YTlGeCl6 (P312)

This crystal was modelled from YTlGeBr6 (P312) by replacing Br by Cl.

r2SCAN: meta-GGA DFT (our DFT code), gave the structure
HSE06: hybrid DFT (VASP), relaxed for itself
PBEsol: plane-wave DFT (our DFT code), relaxed for itself

Computing times, on virtual CPUs of a shared AMD EPYC server
Method | k-points | One run
r2SCAN (our DFT code) | 5×5×4 | 55 s on 1 CPU
PBEsol (our DFT code) | 5×5×4 | 28 s on 1 CPU
r2SCAN+SOC (our DFT code) | 5×5×4 | 71 s on 2 CPUs
mBEEF (VASP) | 5×5×4 | not given
HSE06 (VASP) | 3×3×3 | not given
One run is the wall time to compute the 9-atom cell from scratch, at fixed geometry with those k-points, plus any analysis of its bands, orbitals and charges, which differs between methods. Semilocal runs correct the energies, forces and stresses of HSE06 (VASP) for a coarse k-mesh, and a single run's time leaves them out.

Spin-orbit coupling is left out of the properties listed below, though the crystal holds Tl. The HSE06 k-mesh is coarse, which can put its gap about 0.05 eV off.

The crystal is trigonal (P312). Its primitive cell in JSON:
{"lattice_angstrom": [[6.9382, 0.0, 0.0], [-3.4691, 6.0087, 0.0], [0.0, 0.0, 6.8598]], "species": ["Ge", "Cl", "Cl", "Cl", "Cl", "Cl", "Cl", "Y", "Tl"], "fractional": [[0.6667, 0.3333, 0.5], [0.0025, 0.3724, 0.2808], [0.6276, 0.6302, 0.2808], [0.3698, 0.9975, 0.2808], [0.6276, 0.9975, 0.7192], [0.3698, 0.3724, 0.7192], [0.0025, 0.6302, 0.7192], [0.3333, 0.6667, 0.5], [0.0, 0.0, 0.0]]}

Property | r2SCAN | HSE06 | PBEsol
Band gap (eV) | 4.04 | 4.68 | 3.59
Formation energy (eV/atom) | −1.734 | −1.624 | −1.566
Volume per atom (Å³) | 31.78 | 32.78 | 30.72
Mean static permittivity | n/a | n/a | 13.9
Bulk modulus (GPa) | n/a | n/a | 17
Harmonic-mean electron mass (m_e) | 2.427 | 1.724 | n/a

In r2SCAN the gap is indirect; the valence edge is mainly Cl p and Ge s. LDA in the program GPAW disagrees on the volume per atom, giving 28.00 Å³. Local-orbital LDA in the program CP2K disagrees on the volume per atom, giving 28.11 Å³.

At 0 K, r2SCAN finds a vibration that is very soft or unstable, though PBEsol finds no imaginary vibration at the zone centre.